Relaxed structures: AgAuGa2Se4

The amount of Sn in AgAuGa2Se4 was varied, by putting it in place of one Ga atom (site 2 of 2) in cells of 32 and 16 atoms. In each cell the atoms and the lattice relaxed.

AgAuGa2Se4 (I-4), relaxed in r2SCAN-L (VASP):
{"group": "I-4", "cell": {"a": 6.024, "c": 11.091}, "sites": [["Ag", "2a", 0, 0, 0], ["Au", "2c", 0, 0.5, 0.25], ["Ga", "2b", 0, 0, 0.5], ["Ga", "2d", 0, 0.5, 0.75], ["Se", "8g", 0.2193, 0.2489, 0.6255]]}

AgAuGa2Se4 (I-4), relaxed in HSE06 (our DFT code):
{"group": "I-4", "cell": {"a": 5.958, "c": 11.136}, "sites": [["Ag", "2a", 0, 0, 0], ["Au", "2c", 0, 0.5, 0.25], ["Ga", "2b", 0, 0, 0.5], ["Ga", "2d", 0, 0.5, 0.75], ["Se", "8g", 0.2185, 0.2484, 0.6257]]}

AgAuGa2Se4 (I-4), relaxed in optB88-vdW (CP2K):
{"group": "I-4", "cell": {"a": 6.042, "c": 11.345}, "sites": [["Ag", "2a", 0, 0, 0], ["Au", "2c", 0, 0.5, 0.25], ["Ga", "2b", 0, 0, 0.5], ["Ga", "2d", 0, 0.5, 0.75], ["Se", "8g", 0.2255, 0.2481, 0.6259]]}

Sn substituting for Ga (site 2 of 2) in AgAuGa2Se4 (I-4), 12.5% Sn, relaxed in PBEsol (our DFT code):
{"group": "I-4", "cell": {"a": 8.35, "c": 22.719}, "sites": [["Ag", "8g", 0.2477, 0.7513, 0.126], ["Au", "4e", 0, 0, 0.244], ["Au", "4f", 0, 0.5, 0.5076], ["Ga", "2b", 0, 0, 0.5], ["Ga", "2c", 0, 0.5, 0.25], ["Ga", "2d", 0, 0.5, 0.75], ["Ga", "8g", 0.239, 0.7543, 0.3718], ["Se", "8g", 0.0053, 0.7452, 0.3083], ["Se", "8g", 0.0103, 0.2359, 0.5638], ["Se", "8g", 0.0156, 0.7356, 0.8136], ["Se", "8g", 0.0161, 0.2642, 0.067], ["Sn", "2a", 0, 0, 0]]}

Sn substituting for Ga (site 2 of 2) in AgAuGa2Se4 (I-4), 12.5% Sn, relaxed in r2SCAN (VASP):
{"group": "I-4", "cell": {"a": 8.443, "c": 22.653}, "sites": [["Ag", "8g", 0.24, 0.7486, 0.1266], ["Au", "4e", 0, 0, 0.2369], ["Au", "4f", 0, 0.5, 0.5142], ["Ga", "2b", 0, 0, 0.5], ["Ga", "2c", 0, 0.5, 0.25], ["Ga", "2d", 0, 0.5, 0.75], ["Ga", "8g", 0.2356, 0.7544, 0.3717], ["Se", "8g", 0.0086, 0.7449, 0.3067], ["Se", "8g", 0.0102, 0.2306, 0.565], ["Se", "8g", 0.0193, 0.7305, 0.8147], ["Se", "8g", 0.0225, 0.2653, 0.0657], ["Sn", "2a", 0, 0, 0]]}

Sn substituting for Ga (site 2 of 2) in AgAuGa2Se4 (I-4), 12.5% Sn, relaxed in r2SCAN-L (VASP):
{"group": "I-4", "cell": {"a": 8.488, "c": 22.728}, "sites": [["Ag", "8g", 0.22, 0.744, 0.1291], ["Au", "4e", 0, 0, 0.221], ["Au", "4f", 0, 0.5, 0.5273], ["Ga", "2b", 0, 0, 0.5], ["Ga", "2c", 0, 0.5, 0.25], ["Ga", "2d", 0, 0.5, 0.75], ["Ga", "8g", 0.228, 0.7556, 0.3725], ["Se", "8g", 0.0018, 0.2229, 0.5681], ["Se", "8g", 0.0101, 0.7479, 0.304], ["Se", "8g", 0.022, 0.7227, 0.8177], ["Se", "8g", 0.0309, 0.2711, 0.0626], ["Sn", "2a", 0, 0, 0]]}

Sn substituting for Ga (site 2 of 2) in AgAuGa2Se4 (I-4), 25% Sn, relaxed in PBEsol (our DFT code):
16
Lattice="2.9635 2.9579 5.7753 -2.9635 -2.9579 5.7753 5.9213 -5.9101 0" pbc="T T T"
Se 1.702 -1.484 1.363
Se 4.514 -4.312 1.453
Ga 5.923 -2.954 2.942
Au 2.962 0.001 3.113
Se 4.38 -7.249 4.348
Se 1.539 -4.574 4.348
Se 7.224 -4.453 4.4
Se 4.621 -1.454 4.4
Ga 0.123 -5.911 5.782
Ga 5.795 -5.912 5.782
Ag 2.928 -2.892 5.764
Ag 2.997 2.895 5.764
Se 1.258 -1.471 7.138
Se 4.368 -4.553 7.228
Au 5.923 -2.954 8.403
Sn 2.962 0.001 8.626

Sn substituting for Ga (site 2 of 2) in AgAuGa2Se4 (I-4), 25% Sn, relaxed in HSE06 (our DFT code):
16
Lattice="2.9889 3.005 5.7788 -2.9889 -3.005 5.7788 6.003 -6.0353 0" pbc="T T T"
Se 1.696 -1.606 1.348
Se 4.548 -4.37 1.475
Sn 0.006 -3.011 2.906
Ga 5.997 -3.024 2.938
Au 2.995 -0.006 3.039
Se 4.487 -7.378 4.368
Se 1.529 -4.68 4.368
Se 7.289 -4.559 4.362
Se 4.704 -1.489 4.362
Ga 0.134 -6.048 5.781
Ga 5.882 -6.01 5.781
Ag 2.984 -2.965 5.785
Ag 3.006 2.952 5.785
Se 1.306 -1.412 7.127
Se 4.457 -4.683 7.253
Au 5.997 -3.024 8.447
